Crystal record: Al3GaP4S12Se4 (P1)

Al3GaP4S12Se4 was modelled from AlPS3Se (P1) by replacing 25% of the Al by Ga in an ordered pattern.

Structure relaxed by r2SCAN in the program VASP. Also run on that structure: the hybrid HSE06 (VASP).

Computing times, on virtual CPUs of a shared Intel Xeon server
Method | k-points | One run
r2SCAN (VASP) | 3×3×3 | 5.7 min on 8 CPUs
MVS (VASP) | 3×3×3 | 4.9 min on 6 CPUs
HSE06 (VASP) | 2×2×2 | 8.2 min on 16 CPUs
One run is the wall time to compute the 24-atom cell from scratch, at fixed geometry with those k-points, plus any analysis of its bands, orbitals and charges, which differs between methods.

The formation energy's elemental references include orthorhombic P and the S8 molecule.

Property | r2SCAN | HSE06
Band gap (eV) | 2.38 | 3.10
Formation energy (eV/atom) | −0.607 | n/a
Volume per atom (Å³) | 23.74 | n/a
Harmonic-mean electron mass (m_e) | 0.832 | n/a

In r2SCAN the gap is indirect; the valence edge is mainly Se p and S p; the conduction edge is mainly S p and P s.

At 0 K, the machine-learned potential PET-MAD-S 1.6+D3(BJ) finds no imaginary vibration at the zone centre.

Triclinic, P1 (No. 1), with a = 8.027 Å, b = 8.848 Å, c = 9.924 Å, α = 63.8°, β = 66.5°, γ = 88.8°
Ga (0.000, 0.000, 0.000)
Al (0.749, 0.249, 0.501), (0.500, 0.498, 0.001), (0.250, 0.749, 1/2)
P (0.383, 0.381, 0.747), (0.133, 0.629, 0.246), (0.883, 0.879, 0.747), (0.633, 0.130, 0.247)
S (0.734, 0.360, 0.031), (0.484, 0.610, 0.530), (0.236, 0.857, 0.030), (0.984, 0.109, 0.532), (0.600, 0.255, 0.747), (0.351, 0.505, 0.246), (0.102, 0.755, 0.746), (0.851, 0.007, 0.248), (0.272, 0.393, 0.966), (0.023, 0.643, 0.465), (0.770, 0.888, 0.967), (0.522, 0.142, 0.466)
Se (0.404, 0.004, 0.239), (0.153, 0.258, 0.738), (0.903, 0.504, 0.240), (0.653, 0.754, 0.740)